Relaxed structures: SnGe2Te3

In SnGe2Te3, every Te atom was replaced by S or Se. Each began in the structure of SnGe2Te3, and the atoms and the lattice relaxed within its symmetry.

SnGe2Te3 (C2/m), unstable to distortion according to a learned potential, relaxed in PBE:
{"group": "C2/m", "cell": {"a": 22.566, "b": 4.341, "c": 7.543, "beta": 109.4}, "sites": [["Ge", "2b", 0, 0.5, 0], ["Ge", "2c", 0, 0, 0.5], ["Ge", "4i", 0.1644, 0, 0.9958], ["Sn", "4i", 0.1657, 0.5, 0.5008], ["Te", "4i", 0.0792, 0, 0.2396], ["Te", "4i", 0.0797, 0.5, 0.752], ["Te", "4i", 0.2463, 0.5, 0.2262]]}

SnGe2Se3 (C2/m), unstable to distortion according to a learned potential, relaxed in PBE:
{"group": "C2/m", "cell": {"a": 21.277, "b": 4.094, "c": 7.132, "beta": 109.41}, "sites": [["Ge", "2b", 0, 0.5, 0], ["Ge", "2c", 0, 0, 0.5], ["Ge", "4i", 0.1671, 0, 0.9946], ["Se", "4i", 0.0789, 0, 0.2403], ["Se", "4i", 0.0798, 0.5, 0.7512], ["Se", "4i", 0.2467, 0.5, 0.2258], ["Sn", "4i", 0.1632, 0.5, 0.4996]]}
